Relaxed structures: La2YLuO6

One point defect at a time was put into La2YLuO6: La vacancy (site 1 of 2); Y-on-La antisite (site 1 of 2); Lu interstitial. The perfect cell has 30 atoms. Its lattice was held, and the atoms relaxed.

La2YLuO6 (R3), relaxed in r2SCAN+D3(BJ)-ATM:
{"group": "R3", "cell": {"a": 5.932, "c": 15.412}, "sites": [["La", "3a", 0, 0, 0.1332], ["La", "3a", 0, 0, 0.8679], ["Lu", "3a", 0, 0, 0.6477], ["O", "9b", 0.0267, 0.389, 0.9195], ["O", "9b", 0.0557, 0.6851, 0.413], ["Y", "3a", 0, 0, 0.3539]]}

A neutral La vacancy (site 1 of 2) in La2YLuO6 (R3), 30-atom cell, spin-polarized, relaxed in r2SCAN:
29
Lattice="-5.9405 0 0 2.9702 -5.1446 0 0 0 15.4782" pbc="T T T"
Y -2.97 -1.715 0.453
O 0.762 -4.943 1.378
O -1.692 -3.332 1.378
O 0.93 -2.013 1.378
La 0 0 2.155
La 0 -3.43 3.234
O -3.718 -3.575 4.017
O -0.986 -1.432 4.017
O -4.207 -0.137 4.017
Lu -2.97 -1.715 4.997
Y 0 0 5.594
O -2.232 -3.223 6.448
O -4.645 -1.6 6.448
O -2.033 -0.322 6.448
La 0 -3.43 7.121
La -2.97 -1.715 8.581
O -1.076 -4.77 8.885
O 1.699 -3.692 8.885
O -0.623 -1.828 8.885
Lu 0 0 10.018
Y 0 -3.43 10.46
O -2.142 -3.407 11.047
O -4.85 -1.585 11.047
O -1.918 -0.152 11.047
La -2.97 -1.715 12.482
O -4.128 -2.861 14.336
O -1.399 -2.144 14.336
O -3.384 -0.14 14.336
Lu 0 -3.43 15.317

A neutral La vacancy (site 1 of 2) in La2YLuO6 (R3), 30-atom cell, spin-polarized, relaxed in PBEsol:
29
Lattice="-5.9078 0 0 2.9539 -5.1163 0 0 0 15.3073" pbc="T T T"
Y -2.954 -1.705 0.429
O 0.758 -4.912 1.378
O -1.679 -3.317 1.378
O 0.921 -2.004 1.378
La 0 0 2.128
La 0 -3.411 3.187
O -3.697 -3.563 3.983
O -0.973 -1.42 3.983
O -4.191 -0.133 3.983
Lu -2.954 -1.705 4.949
Y 0 0 5.547
O -2.231 -3.202 6.401
O -4.611 -1.584 6.401
O -2.02 -0.331 6.401
La 0 -3.411 7.034
La -2.954 -1.705 8.541
O -1.065 -4.73 8.774
O 1.675 -3.673 8.774
O -0.61 -1.829 8.774
Lu 0 0 9.892
Y 0 -3.411 10.348
O -2.145 -3.358 10.892
O -4.789 -1.58 10.892
O -1.928 -0.179 10.892
La -2.954 -1.705 12.382
O -4.116 -2.819 14.165
O -1.409 -2.155 14.165
O -3.337 -0.142 14.165
Lu 0 -3.411 15.113

A neutral La vacancy (site 1 of 2) in La2YLuO6 (R3), 30-atom cell, spin-polarized, relaxed in r2SCAN+D3(BJ)-ATM:
29
Lattice="-5.9323 0 0 2.9661 -5.1375 0 0 0 15.4117" pbc="T T T"
Y -2.966 -1.712 0.453
O 0.757 -4.936 1.376
O -1.687 -3.325 1.376
O 0.93 -2.014 1.376
La 0 0 2.137
La 0 -3.425 3.225
O -3.71 -3.571 4.001
O -0.985 -1.428 4.001
O -4.203 -0.139 4.001
Lu -2.966 -1.712 4.973
Y 0 0 5.576
O -2.233 -3.217 6.425
O -4.635 -1.596 6.425
O -2.03 -0.325 6.425
La 0 -3.425 7.083
La -2.966 -1.712 8.553
O -1.077 -4.759 8.842
O 1.694 -3.691 8.842
O -0.617 -1.825 8.842
Lu 0 0 9.97
Y 0 -3.425 10.418
O -2.143 -3.399 10.994
O -4.838 -1.582 10.994
O -1.918 -0.157 10.994
La -2.966 -1.712 12.436
O -4.113 -2.873 14.275
O -1.388 -2.126 14.275
O -3.398 -0.139 14.275
Lu 0 -3.425 15.245

A neutral Y-on-La antisite (site 1 of 2) in La2YLuO6 (R3), 30-atom cell, relaxed in r2SCAN:
30
Lattice="-5.9405 0 0 2.9702 -5.1446 0 0 0 15.4782" pbc="T T T"
Y -2.97 -1.715 0.314
O 0.733 -4.949 1.213
O -1.683 -3.305 1.213
O 0.949 -2.035 1.213
La 0 0 1.965
La 0 -3.43 3.088
O -3.691 -3.564 3.873
O -1.009 -1.415 3.873
O -4.211 -0.166 3.873
Lu -2.97 -1.715 4.838
Y 0 0 5.416
O -2.185 -3.242 6.378
O -4.686 -1.631 6.378
O -2.04 -0.271 6.378
La 0 -3.43 7.243
La -2.97 -1.715 8.255
O -0.988 -4.873 9.122
O 1.745 -3.564 9.122
O -0.756 -1.852 9.122
Lu 0 0 10.067
Y 0 -3.43 10.682
O 1.287 -5.033 11.631
O -2.033 -3.743 11.631
O 0.745 -1.513 11.631
La -2.97 -1.715 12.448
Y 0 0 13.319
O -3.867 -3.285 14.246
O -1.162 -1.706 14.246
O -3.882 -0.153 14.246
Lu 0 -3.43 15.146

A neutral Y-on-La antisite (site 1 of 2) in La2YLuO6 (R3), 30-atom cell, relaxed in PBEsol:
30
Lattice="-5.9078 0 0 2.9539 -5.1163 0 0 0 15.3073" pbc="T T T"
Y -2.954 -1.705 0.321
O 0.728 -4.918 1.208
O -1.669 -3.288 1.208
O 0.941 -2.027 1.208
La 0 0 1.951
La 0 -3.411 3.054
O -3.669 -3.552 3.824
O -0.997 -1.401 3.824
O -4.196 -0.163 3.824
Lu -2.954 -1.705 4.78
Y 0 0 5.368
O -2.179 -3.221 6.317
O -4.654 -1.619 6.317
O -2.029 -0.276 6.317
La 0 -3.411 7.163
La -2.954 -1.705 8.167
O -0.977 -4.839 9.012
O 1.725 -3.543 9.012
O -0.749 -1.851 9.012
Lu 0 0 9.943
Y 0 -3.411 10.568
O 1.282 -5.009 11.502
O -2.025 -3.722 11.502
O 0.743 -1.501 11.502
La -2.954 -1.705 12.309
Y 0 0 13.173
O -3.84 -3.259 14.084
O -1.165 -1.696 14.084
O -3.856 -0.161 14.084
Lu 0 -3.411 14.971

A neutral Y-on-La antisite (site 1 of 2) in La2YLuO6 (R3), 30-atom cell, relaxed in r2SCAN+D3(BJ)-ATM:
30
Lattice="-5.9323 0 0 2.9661 -5.1375 0 0 0 15.4117" pbc="T T T"
Y -2.966 -1.712 0.317
O 0.729 -4.941 1.211
O -1.678 -3.298 1.211
O 0.949 -2.035 1.211
La 0 0 1.948
La 0 -3.425 3.081
O -3.682 -3.559 3.852
O -1.009 -1.409 3.852
O -4.207 -0.169 3.852
Lu -2.966 -1.712 4.812
Y 0 0 5.394
O -2.183 -3.237 6.35
O -4.678 -1.629 6.35
O -2.037 -0.272 6.35
La 0 -3.425 7.209
La -2.966 -1.712 8.221
O -0.987 -4.866 9.083
O 1.741 -3.559 9.083
O -0.754 -1.85 9.083
Lu 0 0 10.02
Y 0 -3.425 10.641
O 1.286 -5.025 11.584
O -2.029 -3.739 11.584
O 0.742 -1.511 11.584
La -2.966 -1.712 12.389
Y 0 0 13.266
O -3.861 -3.28 14.186
O -1.161 -1.704 14.186
O -3.876 -0.154 14.186
Lu 0 -3.425 15.078

A neutral Lu interstitial in La2YLuO6 (R3), 30-atom cell, relaxed in r2SCAN (doubtful: the cell, or its vacuum, may be too small for this result):
31
Lattice="-5.9405 0 0 2.9702 -5.1446 0 0 0 15.4782" pbc="T T T"
Lu 0.461 -4.014 0.08
Y -2.553 -2.241 0.425
O 1.353 -2.472 1.331
O -1.305 -3.763 1.415
O -1.966 -0.4 1.532
La -5.617 -0.413 2.041
La 0.201 -3.688 3.347
O -3.489 -3.631 3.882
O -4.187 -0.298 3.9
O -0.797 -1.686 4.183
Lu -2.882 -1.75 4.879
Y -2.958 -5.059 5.496
O 0.827 -5.1 6.11
O -4.605 -1.427 6.441
O -2.327 -3.113 6.477
La -0.097 -3.14 7.039
La -3.194 -1.274 8.323
O -0.897 -1.193 8.813
O 1.433 -3.093 8.932
O -1.308 -4.363 9.016
Lu -3.289 -4.569 9.931
Y -0.366 -2.789 10.301
O -2.4 -2.634 11.352
O 0.842 -4.426 11.476
O 0.333 -0.833 11.48
La -4.399 -2.492 12.856
Lu -1.424 -0.845 12.916
La -1.453 -4.29 12.957
O -3.178 -0.73 14.347
O -3.527 -4.175 14.448
O -0.695 -2.415 14.392

A neutral Lu interstitial in La2YLuO6 (R3), 30-atom cell, relaxed in PBEsol (doubtful: the cell, or its vacuum, may be too small for this result):
31
Lattice="-5.9078 0 0 2.9539 -5.1163 0 0 0 15.3073" pbc="T T T"
Lu 0.456 -3.997 0.082
Y -2.546 -2.233 0.426
O 1.342 -2.459 1.334
O -1.298 -3.741 1.411
O -1.965 -0.405 1.535
La -5.592 -0.41 2.025
La 0.203 -3.672 3.313
O -3.459 -3.625 3.826
O -4.17 -0.292 3.857
O -0.78 -1.678 4.138
Lu -2.861 -1.744 4.805
Y -2.942 -5.028 5.447
O 0.819 -5.07 6.039
O -2.321 -3.085 6.414
O -4.573 -1.42 6.366
La -0.095 -3.119 6.95
La -3.168 -1.265 8.215
O -0.882 -1.181 8.697
O 1.427 -3.072 8.821
O -1.295 -4.338 8.897
Lu -3.263 -4.536 9.823
Y -0.363 -2.768 10.175
O -2.379 -2.625 11.233
O 0.812 -4.387 11.358
O 0.333 -0.845 11.362
La -4.365 -2.475 12.721
La -1.462 -4.269 12.822
Lu -1.422 -0.822 12.788
O -0.673 -2.398 14.219
O -3.187 -0.73 14.195
O 2.404 -4.172 14.288

A neutral Lu interstitial in La2YLuO6 (R3), 30-atom cell, relaxed in r2SCAN+D3(BJ)-ATM (doubtful: the cell, or its vacuum, may be too small for this result):
31
Lattice="-5.9323 0 0 2.9661 -5.1375 0 0 0 15.4117" pbc="T T T"
Lu 0.459 -4.012 0.083
Y -2.552 -2.242 0.429
O 1.35 -2.473 1.331
O -1.303 -3.757 1.413
O -1.972 -0.403 1.537
La -5.612 -0.415 2.028
La 0.202 -3.689 3.342
O -3.476 -3.63 3.859
O -4.186 -0.303 3.881
O -0.792 -1.69 4.174
Lu -2.879 -1.749 4.854
Y -2.954 -5.051 5.478
O 0.822 -5.085 6.074
O -4.593 -1.419 6.416
O -2.331 -3.105 6.457
La -0.098 -3.129 7.002
La -3.188 -1.269 8.293
O -0.887 -1.187 8.762
O 1.431 -3.088 8.89
O -1.304 -4.353 8.972
Lu -3.281 -4.559 9.882
Y -0.363 -2.782 10.254
O -2.4 -2.621 11.296
O 0.837 -4.424 11.424
O 0.337 -0.829 11.43
La -4.392 -2.49 12.802
La -1.453 -4.283 12.901
Lu -1.426 -0.85 12.856
O -0.69 -2.408 14.334
O -3.178 -0.729 14.286
O -3.519 -4.174 14.394
